Si8SeS3 (Cm)

Si8SeS3 was derived from Si2Se (Cmcm) by replacing 75% of the Se by S in an ordered pattern.

Method
r2SCAN+rVV10: meta-GGA DFT (VASP), gave the structure
HSE06: hybrid DFT (VASP), at the r2SCAN+rVV10 geometry
rev-vdW-DF2: plane-wave DFT (VASP), relaxed for itself
BEEF-vdW: plane-wave DFT (VASP), relaxed for itself

Computing times, on virtual CPUs of a shared AMD EPYC server
Method | k-points | One run
r2SCAN+rVV10 (VASP) | 5×5×3 | not given
rev-vdW-DF2 (VASP) | 5×5×3 | not given
BEEF-vdW (VASP) | 5×5×3 | not given
r2SCAN (GPAW) | 5×5×3 | 4.2 min on 2 CPUs
HSE06 (VASP) | 3×3×2 | not given
One run is the wall time to compute the 12-atom cell from scratch, at fixed geometry with those k-points, plus any analysis of its bands, orbitals and charges, which differs between methods.

The formation energy's elemental references include the S8 molecule. BEEF-vdW is a GGA with nonlocal correlation for dispersion forces, fitted with surface chemistry in mind. BEEF-vdW typically makes a semiconductor's gap 0.9 eV too narrow.

Structure
data_Si8SeS3
_symmetry_space_group_name_H-M 'Cm'
_symmetry_Int_Tables_number 8
_cell_length_a 7.779
_cell_length_b 7.002
_cell_length_c 9.712
_cell_angle_alpha 90
_cell_angle_beta 101.54
_cell_angle_gamma 90
loop_
_atom_site_label
_atom_site_fract_x
_atom_site_fract_y
_atom_site_fract_z
Si1 0.394 0.2501 0.076
Si2 0.3542 0 0.9211
Si3 0.8562 0 0.9209
Si4 0.1787 0.2552 0.2146
Si5 0.5707 0 0.7832
Si6 0.0705 0 0.7819
S1 0.0361 0.2506 0.644
Se1 0.2174 0 0.3695
S2 0.7133 0 0.3543

Stability
At 0 K, rev-vdW-DF2 finds no imaginary vibration at the zone centre.

Properties
Property | r2SCAN+rVV10 | HSE06 | rev-vdW-DF2 | BEEF-vdW
Band gap (eV) | 0.15 | 0.67 | 0.00 | 0.31
Formation energy (eV/atom) | −0.280 | n/a | −0.249 | −0.244
Volume per atom (Å³) | 21.60 | n/a | 21.68 | 23.11
Bulk modulus (GPa) | 40 | n/a | 38 | 29
Harmonic-mean electron mass (m_e) | n/a | n/a | n/a | 0.332
Harmonic-mean hole mass (m_e) | n/a | n/a | n/a | 0.35
Shear modulus (GPa) | 29 | n/a | 28 | 20

The r2SCAN+rVV10 gap is so narrow that the bands may be crossed or inverted.